Crystal record: Nb2AsN (Imm2)

This crystal was derived from Nb2AsP (Imm2; itself made from NbP by substitution) by replacing P by N.

PBEsol: plane-wave DFT (VASP), gave the structure

Computing times, on virtual CPUs of a shared server
Method | k-points | One run
PBEsol (VASP) | 11×11×11 | 2.3 min on 1 CPU
One run is the wall time to compute the 4-atom cell from scratch, at fixed geometry with those k-points, plus any analysis of its bands, orbitals and charges, which differs between methods.

The density of states is a broadened average over interpolated bands, and can be 20% or more from the value at the Fermi level itself. The orbitals' densities at the program's own Fermi level add up to more than the PBEsol density of states. Two such values in three are over 10% too low, and some by half. In a related crystal, the mean Fermi velocity still moved on a denser k-mesh. The Fermi velocity is from interpolated bands, which at times puts it 10 to 20% too low.

The crystal is orthorhombic (Imm2). Its primitive cell in POSCAR format:
Nb2AsN
1.0
0 -3.2236 0
-3.0453 0 0
1.5226 -1.6118 -5.6458
N As Nb
1 1 2
Direct
0.3328 0.1672 0.3343
0.0871 0.9129 0.8257
0.4798 0.5202 0.0404
0.7655 0.7345 0.469

Property | PBEsol
Formation energy (eV/atom) | −0.741
Volume per atom (Å³) | 13.86
Density of states at E_F (states/eV per atom) | 0.22
Mean Fermi velocity (10⁵ m/s) | 3.1

It has no band gap in PBEsol, and the states at the Fermi level are mainly Nb d. The machine-learned potential MACE-MPA-0 has no result, as it relaxes the crystal to another structure.